Relaxed structures: Ga2S2Te

A uniaxial stress strained Ga2S2Te along [100]. Positive strain is tensile. The atoms and the rest of the lattice relaxed, so that the only stress is the imposed one.

Ga2S2Te (I41md), -3% uniaxial strain along [100], relaxed in r2SCAN (our DFT code):
{"group": "Imm2", "cell": {"a": 6.925, "b": 7.171, "c": 10.297}, "sites": [["Ga", "4c", 0.2235, 0, 0.9997], ["Ga", "4d", 0, 0.2781, 0.2485], ["S", "4c", 0.2447, 0.5, 0.2779], ["S", "4d", 0, 0.2416, 0.027], ["Te", "2a", 0, 0, 0.4048], ["Te", "2b", 0, 0.5, 0.6621]]}

Ga2S2Te (I41md), -3% uniaxial strain along [100], relaxed in PBEsol (our DFT code):
{"group": "Imm2", "cell": {"a": 6.853, "b": 7.104, "c": 10.169}, "sites": [["Ga", "4c", 0.2246, 0, 0.0002], ["Ga", "4d", 0, 0.2776, 0.2483], ["S", "4c", 0.2483, 0.5, 0.2756], ["S", "4d", 0, 0.2451, 0.0242], ["Te", "2a", 0, 0, 0.4088], ["Te", "2b", 0, 0.5, 0.6679]]}

Ga2S2Te (I41md), -3% uniaxial strain along [100], relaxed in WC (GPAW):
{"group": "Imm2", "cell": {"a": 6.862, "b": 7.116, "c": 10.218}, "sites": [["Ga", "4c", 0.2253, 0, 0.0005], ["Ga", "4d", 0, 0.277, 0.2485], ["S", "4c", 0.25, 0, 0.7751], ["S", "4d", 0, 0.2468, 0.0237], ["Te", "2a", 0, 0, 0.409], ["Te", "2b", 0, 0.5, 0.6684]]}

Ga2S2Te (I41md), -1.5% uniaxial strain along [100], relaxed in r2SCAN (our DFT code):
{"group": "Imm2", "cell": {"a": 7.032, "b": 7.154, "c": 10.263}, "sites": [["Ga", "4c", 0.2226, 0, 0.0003], ["Ga", "4d", 0, 0.2781, 0.7508], ["S", "4c", 0.2422, 0.5, 0.7226], ["S", "4d", 0, 0.2406, 0.973], ["Te", "2a", 0, 0, 0.5935], ["Te", "2b", 0, 0.5, 0.34]]}

Ga2S2Te (I41md), -1.5% uniaxial strain along [100], relaxed in PBEsol (our DFT code):
{"group": "Imm2", "cell": {"a": 6.959, "b": 7.084, "c": 10.134}, "sites": [["Ga", "4c", 0.2235, 0, 0.9999], ["Ga", "4d", 0, 0.2775, 0.7509], ["S", "4c", 0.2458, 0.5, 0.7251], ["S", "4d", 0, 0.2442, 0.9757], ["Te", "2a", 0, 0, 0.5891], ["Te", "2b", 0, 0.5, 0.3346]]}

Ga2S2Te (I41md), -1.5% uniaxial strain along [100], relaxed in WC (GPAW):
{"group": "Imm2", "cell": {"a": 6.969, "b": 7.094, "c": 10.185}, "sites": [["Ga", "4c", 0.2242, 0, 0.9996], ["Ga", "4d", 0, 0.2769, 0.7506], ["S", "4c", 0.2475, 0.5, 0.7255], ["S", "4d", 0, 0.2459, 0.9762], ["Te", "2a", 0, 0, 0.5889], ["Te", "2b", 0, 0.5, 0.3343]]}

Ga2S2Te (I41md), +1.5% uniaxial strain along [100], relaxed in r2SCAN (our DFT code):
{"group": "Imm2", "cell": {"a": 7.125, "b": 7.246, "c": 10.193}, "sites": [["Ga", "4c", 0.2219, 0.5, 0.2495], ["Ga", "4d", 0, 0.2212, 0.0001], ["S", "4c", 0.2387, 0, 0.9732], ["S", "4d", 0, 0.2629, 0.2236], ["Te", "2a", 0, 0, 0.5903], ["Te", "2b", 0, 0.5, 0.8438]]}

Ga2S2Te (I41md), +1.5% uniaxial strain along [100], relaxed in PBEsol (our DFT code):
{"group": "Imm2", "cell": {"a": 7.048, "b": 7.171, "c": 10.069}, "sites": [["Ga", "4c", 0.2227, 0.5, 0.2492], ["Ga", "4d", 0, 0.2217, 0.0001], ["S", "4c", 0.2423, 0, 0.9756], ["S", "4d", 0, 0.2593, 0.2262], ["Te", "2a", 0, 0, 0.5852], ["Te", "2b", 0, 0.5, 0.8394]]}

Ga2S2Te (I41md), +1.5% uniaxial strain along [100], relaxed in WC (GPAW):
{"group": "Imm2", "cell": {"a": 7.056, "b": 7.181, "c": 10.119}, "sites": [["Ga", "4c", 0.2233, 0.5, 0.2488], ["Ga", "4d", 0, 0.2223, 0.9998], ["S", "4c", 0.244, 0, 0.9761], ["S", "4d", 0, 0.2577, 0.2267], ["Te", "2a", 0, 0, 0.5848], ["Te", "2b", 0, 0.5, 0.8393]]}

Ga2S2Te (I41md), +3% uniaxial strain along [100], relaxed in r2SCAN (our DFT code):
{"group": "Imm2", "cell": {"a": 7.111, "b": 7.353, "c": 10.158}, "sites": [["Ga", "4c", 0.2219, 0.5, 0.2489], ["Ga", "4d", 0, 0.2206, 0.9999], ["S", "4c", 0.2378, 0, 0.9734], ["S", "4d", 0, 0.2654, 0.224], ["Te", "2a", 0, 0, 0.5888], ["Te", "2b", 0, 0.5, 0.8454]]}

Ga2S2Te (I41md), +3% uniaxial strain along [100], relaxed in PBEsol (our DFT code):
{"group": "Imm2", "cell": {"a": 7.032, "b": 7.277, "c": 10.034}, "sites": [["Ga", "4c", 0.2228, 0.5, 0.2484], ["Ga", "4d", 0, 0.221, 0.0001], ["S", "4c", 0.2414, 0, 0.9757], ["S", "4d", 0, 0.2619, 0.2267], ["Te", "2a", 0, 0, 0.5833], ["Te", "2b", 0, 0.5, 0.8415]]}

Ga2S2Te (I41md), +3% uniaxial strain along [100], relaxed in WC (GPAW):
{"group": "Imm2", "cell": {"a": 7.04, "b": 7.287, "c": 10.085}, "sites": [["Ga", "4c", 0.2234, 0.5, 0.248], ["Ga", "4d", 0, 0.2215, 0.9998], ["S", "4c", 0.2431, 0, 0.9761], ["S", "4d", 0, 0.2603, 0.2272], ["Te", "2a", 0, 0, 0.5829], ["Te", "2b", 0, 0.5, 0.8415]]}

Ga2S2Te (I41md), +3% uniaxial strain along [100], other dimensions held, relaxed in r2SCAN (our DFT code):
{"group": "Imm2", "cell": {"a": 7.139, "b": 7.353, "c": 10.228}, "sites": [["Ga", "4c", 0.2218, 0.5, 0.2491], ["Ga", "4d", 0, 0.2206, 0.0001], ["S", "4c", 0.2372, 0, 0.9725], ["S", "4d", 0, 0.2657, 0.2231], ["Te", "2a", 0, 0, 0.5908], ["Te", "2b", 0, 0.5, 0.8467]]}

Ga2S2Te (I41md), +3% uniaxial strain along [100], other dimensions held, relaxed in PBEsol (our DFT code):
{"group": "Imm2", "cell": {"a": 7.065, "b": 7.277, "c": 10.102}, "sites": [["Ga", "4c", 0.2226, 0.5, 0.2487], ["Ga", "4d", 0, 0.221, 0.0001], ["S", "4c", 0.2406, 0, 0.9748], ["S", "4d", 0, 0.2623, 0.2257], ["Te", "2a", 0, 0, 0.5855], ["Te", "2b", 0, 0.5, 0.8427]]}

Ga2S2Te (I41md), +3% uniaxial strain along [100], other dimensions held, relaxed in WC (GPAW):
{"group": "Imm2", "cell": {"a": 7.075, "b": 7.287, "c": 10.152}, "sites": [["Ga", "4c", 0.2232, 0.5, 0.2483], ["Ga", "4d", 0, 0.2216, 0.9998], ["S", "4c", 0.2421, 0, 0.9752], ["S", "4d", 0, 0.2607, 0.2262], ["Te", "2a", 0, 0, 0.5853], ["Te", "2b", 0, 0.5, 0.8426]]}
